Ga2Al4AsSb5 (Pmm2)

The starting structure is that of AlSb (F-43m), with 1/6 of the Sb replaced by As and 1/3 of the Al replaced by Ga in one ordered arrangement.

How was it computed?
VASP relaxed the cell in r2SCAN, with PBE PAW potentials (Al, Ga_d, As, Sb), a 520 eV cutoff, Gaussian smearing of 0.1 eV. That geometry also served for the hybrid HSE06 (VASP). A copy was also relaxed with PBEsol (VASP).

Computing times, on virtual CPUs of a shared Intel Xeon server
Method | k-points | One run
r2SCAN (VASP) | 7×3×5 | 3.6 min on 4 CPUs
PBEsol (VASP) | 7×3×5 | 2.6 min on 2 CPUs
SCAN (VASP) | 7×3×5 | 5.3 min on 2 CPUs
MS-B86bl (VASP) | 7×3×5 | 3.4 min on 2 CPUs
B3PW91 (VASP) | 4×2×3 | 3 min on 16 CPUs
HSE06 (VASP) | 4×2×3 | 8.5 min on 16 CPUs
One run is the wall time to compute the 12-atom cell from scratch, at fixed geometry with those k-points, plus any analysis of its bands, orbitals and charges, which differs between methods.

Spin-orbit coupling is left out of the properties listed below, though the crystal holds Sb.

What does the calculation predict?
Method | Band gap (eV) | Formation energy (eV/atom) | Volume per atom (Å³) | Bulk modulus (GPa)
r2SCAN | 0.88 | −0.280 | 28.20 | 58
HSE06 | 1.22 | n/a | n/a | n/a
PBEsol | 0.54 | −0.142 | 28.00 | 55

In r2SCAN the gap is indirect; the valence edge is mainly Sb p. The hybrid B3PW91 in the program VASP disagrees on the band gap, giving 1.59 eV.

What is known of its stability?
At 0 K, PBEsol finds no imaginary vibration at the zone centre.

Where are the atoms?
The crystal is orthorhombic (Pmm2). Its primitive cell in fractional coordinates:
a, b, c = 4.305, 12.936, 6.077 Å; α, β, γ = 90°, 90°, 90°
Al 0 0 0.9945
Al 0.5 0.1701 0.4945
Al 0.5 0.5 0.5288
Al 0.5 0.8299 0.4945
Ga 0 0.3453 0.9939
Ga 0 0.6547 0.9939
As 0 0.5 0.7501
Sb 0 0.1728 0.7507
Sb 0.5 0.3404 0.2496
Sb 0.5 0.6596 0.2496
Sb 0 0.8272 0.7507
Sb 0.5 0 0.2494